Crystal record: Na2NbBiO6 (R-3)

This crystal was derived from Li2NbBiO6 (R-3; itself made from LiNbO3 by substitution) by replacing Li by Na.

We optimised the atoms and lattice with plane-wave PBEsol in Quantum ESPRESSO, keeping the symmetry. We then ran the hybrid HSE06@PBE (GPAW) on the result. For comparison we relaxed it with the machine-learned potential MACE-MPA-0.

Computing times, on virtual CPUs of a shared server
Method | k-points | One run
PBEsol (Quantum ESPRESSO) | 6×6×6 | 2.4 min on 6 CPUs
mBJ (VASP) | 6×6×6 | not given
HSE06@PBE (GPAW) | 3×3×3 | not given
MACE-MPA-0 | n/a | under 1 s on 1 CPU
One run is the wall time to compute the 10-atom cell from scratch, at fixed geometry with those k-points, plus any analysis of its bands, orbitals and charges, which differs between methods.

The HSE06@PBE k-mesh misses a band edge, which was reached by a step of 0.55 eV along the PBEsol bands. Spin-orbit coupling is left out of the properties listed below, though the crystal holds Bi.

The crystal is trigonal (R-3). Its primitive cell in extended XYZ format, in Å:
10
Lattice="-4.6093 -1.6148 2.7969 -4.6093 3.2295 0 -4.6093 -1.6148 -2.7969" pbc="T T T"
Na -3.473 0 0
Na -10.355 0 0
O -5.796 -1.189 1.112
O -5.796 1.558 0.474
O -8.032 1.189 -1.112
O -8.032 0.369 1.586
O -8.032 -1.558 -0.474
O -5.796 -0.369 -1.586
Nb -6.914 0 0
Bi 0 0 0

At 0 K, MACE-MPA-0 finds it unstable, with imaginary vibration at the zone centre (down to 28i cm⁻¹).

Property | Method and value
Band gap (eV) | PBEsol gives 1.09, HSE06@PBE gives 2.70
Formation energy (eV/atom) | PBEsol gives −1.821, MACE-MPA-0 gives −1.896
Volume per atom (Å³) | PBEsol gives 12.49, MACE-MPA-0 gives 13.09
Bulk modulus (GPa) | MACE-MPA-0 gives 118
Harmonic-mean electron mass (m_e) | PBEsol gives 0.525

In PBEsol the gap is indirect; the valence edge is mainly O p; the conduction edge is mainly O p and Bi s.